Hexagonal TaMo3N4 from first principles

The starting structure is that of MoN (P6_3/mmc), with 1/4 of the Mo replaced by Ta in one ordered arrangement.

Structure relaxed by PBEsol in the program VASP. Relaxed separately: the machine-learned potential PET-OMat-S, r2SCAN (GPAW) and revPBE (GPAW).

Computing times, on virtual CPUs of a shared server
Method | k-points | One run
PBEsol (VASP) | 14×14×3 | not given
revPBE (GPAW) | 14×14×3 | 2.8 min on 2 CPUs
r2SCAN (GPAW) | 14×14×3 | 1.8 min on 8 CPUs
PET-OMat-S | n/a | under 1 s on 1 CPU
One run is the wall time to compute the 8-atom cell from scratch, at fixed geometry with those k-points, plus any analysis of its bands, orbitals and charges, which differs between methods.

The density of states is a broadened average over interpolated bands, and can be 20% or more from the value at the Fermi level itself. The k-mesh alone can make changes of about 3% in the density of states, so its trend here is hardly resolved.

Formation energy (eV/atom): PBEsol gives −0.801, PET-OMat-S gives −0.657, r2SCAN gives −0.691, revPBE gives −0.426
Bulk modulus (GPa): PBEsol gives 374, PET-OMat-S gives 357
Density of states within 0.4 eV of E_F (states/eV per atom): PBEsol gives 0.33, r2SCAN gives 0.32, revPBE gives 0.35
Shear modulus (GPa): PBEsol gives 241, PET-OMat-S gives 223

At 0 K, PBEsol finds no imaginary vibration at the zone centre.

data_TaMo3N4
_symmetry_space_group_name_H-M 'P-6m2'
_symmetry_Int_Tables_number 187
_cell_length_a 2.858
_cell_length_b 2.858
_cell_length_c 11.349
_cell_angle_alpha 90
_cell_angle_beta 90
_cell_angle_gamma 120
loop_
_atom_site_label
_atom_site_fract_x
_atom_site_fract_y
_atom_site_fract_z
N1 0.3333 0.6667 0.1249
N2 0.6667 0.3333 0.3806
Mo1 0 0 0.5
Mo2 0 0 0.2515
Ta1 0 0 0